Relaxed structures: SnSiO4

Films of SnSiO4 with (010) faces were cut to different thicknesses. Each has the bulk's composition, and bare surfaces. Indices refer to the conventional cell of the ordered crystal (Pc). The in-plane lattice was held at the bulk's, and all atoms relaxed.

SnSiO4 (Pc), relaxed in PBEsol (VASP):
{"group": "Pc", "cell": {"a": 5.231, "b": 5.326, "c": 9.097, "beta": 125.06}, "sites": [["O", "2a", 0.2144, 0.232, 0.409], ["O", "2a", 0.6119, 0.3489, 0.196], ["O", "2a", 0.7654, 0.1035, 0.8359], ["O", "2a", 0.9128, 0.2803, 0.5586], ["Si", "2a", 0.8743, 0.1906, 0.3752], ["Sn", "2a", 0.6212, 0.3091, 0.6254]]}

The (010) surface of SnSiO4 (Pc), 5.3 Å film, relaxed in PBEsol (VASP):
12
Lattice="5.2308 0 0 -0.0047 7.4462 0 0 0 16.7172" pbc="T T F"
O 0.179 5.234 6.746
O 0.93 0.541 6.987
Si 0.038 6.709 7.506
O 3.404 2.709 7.727
O 3.665 6.827 7.657
Sn 4.845 4.043 8.193
Sn 2.232 0.32 8.524
O 0.786 6.432 8.99
O 1.052 3.104 9.061
Si 2.656 2.986 9.211
O 3.543 4.264 9.73
O 2.796 1.51 9.971

The (010) surface of SnSiO4 (Pc), 10.7 Å film, relaxed in PBEsol (VASP):
24
Lattice="5.2308 0 0 -0.0047 7.4462 0 0 0 22.0432" pbc="T T F"
O 0.883 7.339 6.365
O 3.643 6.785 7.425
Si 0.003 6.586 7.552
Sn 2.196 0.564 7.714
O 0.257 4.982 7.805
O 2.892 2.323 8.097
O 0.739 7.274 8.906
Si 2.628 2.828 9.662
Sn 0.051 4.604 9.726
O 3.356 4.263 9.849
O 1.028 2.938 9.92
O 3.214 1.638 10.612
O 0.597 5.361 11.432
O 3.641 6.661 12.123
O 0.743 0.54 12.194
Sn 2.668 0.881 12.317
Si 0.01 6.551 12.382
O 3.357 3.551 13.137
O 0.274 6.046 13.946
O 2.875 1.259 14.238
Sn 4.809 4.287 14.329
Si 2.621 2.863 14.491
O 1.03 3.062 14.618
O 3.501 3.616 15.678

The (010) surface of SnSiO4 (Pc), 16.0 Å film, relaxed in PBEsol (VASP):
36
Lattice="5.2308 0 0 -0.0047 7.4462 0 0 0 27.3693" pbc="T T F"
O 1.1 7.241 6.688
O 3.845 6.797 7.761
Si 0.196 6.527 7.856
Sn 2.38 0.539 8.05
O 2.655 2.479 8.015
O 0.368 4.911 8.123
O 0.928 7.18 9.23
Si 2.597 2.851 9.62
Sn 0.082 4.612 10.043
O 3.405 4.169 10.059
O 3.119 1.383 10.245
O 1.09 2.951 10.234
O 0.391 5.381 11.784
Sn 2.45 0.938 12.063
O 0.566 0.58 12.327
O 3.464 6.796 12.519
Si 5.075 6.609 12.711
O 2.858 2.517 13.116
O 0.24 6.24 14.253
Si 2.462 2.886 14.659
O 0.851 3.073 14.85
O 3.179 4.303 15.042
Sn 5.063 4.661 15.306
O 3.009 1.657 15.586
O 0.502 5.106 17.124
O 3.703 6.674 17.135
O 0.792 0.446 17.31
Sn 2.699 0.889 17.326
Si 5.21 6.574 17.75
O 3.546 3.457 18.139
O 2.986 1.188 19.246
Sn 4.993 4.262 19.319
O 0.037 6.202 19.354
Si 2.814 2.804 19.514
O 1.232 3.074 19.608
O 3.718 3.518 20.681
